Relaxed structures: Li2CO3

In Li2CO3, every Li atom was replaced by Na or K. Each began in the structure of Li2CO3, and the atoms and the lattice relaxed within its symmetry.

Li2CO3 (P63/mcm), relaxed in HSE06 (VASP):
{"group": "P6_3/mcm", "cell": {"a": 4.592, "c": 5.316}, "sites": [["C", "2a", 0, 0, 0.25], ["Li", "4d", "1/3", "2/3", 0], ["O", "6g", 0, 0.2807, 0.25]]}

Li2CO3 (P63/mcm), relaxed in PBEsol (VASP):
{"group": "P6_3/mcm", "cell": {"a": 4.593, "c": 5.276}, "sites": [["C", "2a", 0, 0, 0.25], ["Li", "4d", "1/3", "2/3", 0], ["O", "6g", 0, 0.2828, 0.25]]}

Na2CO3 (P63/mcm), relaxed in HSE06 (VASP):
{"group": "P6_3/mcm", "cell": {"a": 5.021, "c": 6.033}, "sites": [["C", "2a", 0, 0, 0.25], ["Na", "4d", "1/3", "2/3", 0], ["O", "6g", 0, 0.2571, 0.25]]}

Na2CO3 (P63/mcm), relaxed in PBEsol (VASP):
{"group": "P6_3/mcm", "cell": {"a": 5.02, "c": 5.984}, "sites": [["C", "2a", 0, 0, 0.25], ["Na", "4d", "1/3", "2/3", 0], ["O", "6g", 0, 0.2591, 0.25]]}

Na2CO3 (P63/mcm), relaxed in r2SCAN (VASP):
{"group": "P6_3/mcm", "cell": {"a": 4.99, "c": 5.934}, "sites": [["C", "2a", 0, 0, 0.25], ["Na", "4d", "1/3", "2/3", 0], ["O", "6g", 0, 0.26, 0.25]]}

K2CO3 (P63/mcm), relaxed in HSE06 (VASP):
{"group": "P6_3/mcm", "cell": {"a": 5.529, "c": 6.925}, "sites": [["C", "2a", 0, 0, 0.25], ["K", "4d", "1/3", "2/3", 0], ["O", "6g", 0, 0.2338, 0.25]]}

K2CO3 (P63/mcm), relaxed in PBEsol (VASP):
{"group": "P6_3/mcm", "cell": {"a": 5.492, "c": 6.811}, "sites": [["C", "2a", 0, 0, 0.25], ["K", "4d", "1/3", "2/3", 0], ["O", "6g", 0, 0.2372, 0.25]]}

K2CO3 (P63/mcm), relaxed in r2SCAN (VASP):
{"group": "P6_3/mcm", "cell": {"a": 5.501, "c": 6.827}, "sites": [["C", "2a", 0, 0, 0.25], ["K", "4d", "1/3", "2/3", 0], ["O", "6g", 0, 0.2361, 0.25]]}
